Relaxed structures: InAlAs2

One point defect at a time was put into strained InAlAs2: As-on-Al antisite; As vacancy; In-on-As antisite. The perfect cell has 32 atoms. Its lattice was held, and the atoms relaxed.

InAlAs2 (P-4m2), under +2% of biaxial strain in the (001) plane, relaxed in PBE (Quantum ESPRESSO):
{"group": "P-4m2", "cell": {"a": 4.29, "c": 5.835}, "sites": [["Al", "1a", 0, 0, 0], ["As", "2g", 0, 0.5, 0.2277], ["In", "1c", 0.5, 0.5, 0.5]]}

A neutral As-on-Al antisite in InAlAs2 (P-4m2), under +2% of biaxial strain in the (001) plane, 32-atom cell, relaxed in PBE (Quantum ESPRESSO):
{"group": "I-42m", "cell": {"a": 12.133, "c": 11.67}, "sites": [["Al", "2b", 0, 0, 0.5], ["Al", "4c", 0, 0.5, 0], ["Al", "8i", 0.2466, 0.2466, 0.4998], ["As", "2a", 0, 0, 0], ["As", "8i", 0.1234, 0.1234, 0.3849], ["As", "8i", 0.1321, 0.1321, 0.8814], ["As", "16j", 0.1248, 0.3751, 0.6127], ["In", "16j", 0.0006, 0.2519, 0.2506]]}

A neutral As vacancy in InAlAs2 (P-4m2), under +2% of biaxial strain in the (001) plane, 32-atom cell, spin-polarized, relaxed in PBE (Quantum ESPRESSO):
{"group": "Fmm2", "cell": {"a": 17.158, "b": 17.158, "c": 11.67}, "sites": [["Al", "8c", 0, 0.1238, 0.6261], ["Al", "8c", 0, 0.1477, 0.1382], ["Al", "16e", 0.2474, 0.122, 0.6214], ["As", "4a", 0, 0, 0.5103], ["As", "8b", 0.25, 0.25, 0.0113], ["As", "8c", 0, 0.244, 0.502], ["As", "8d", 0.2426, 0, 0.0034], ["As", "16e", 0.1239, 0.1196, 0.7408], ["As", "16e", 0.1261, 0.1238, 0.2357], ["In", "8d", 0.0963, 0, 0.8968], ["In", "8d", 0.1263, 0, 0.3768], ["In", "16e", 0.1276, 0.2471, 0.8695]]}
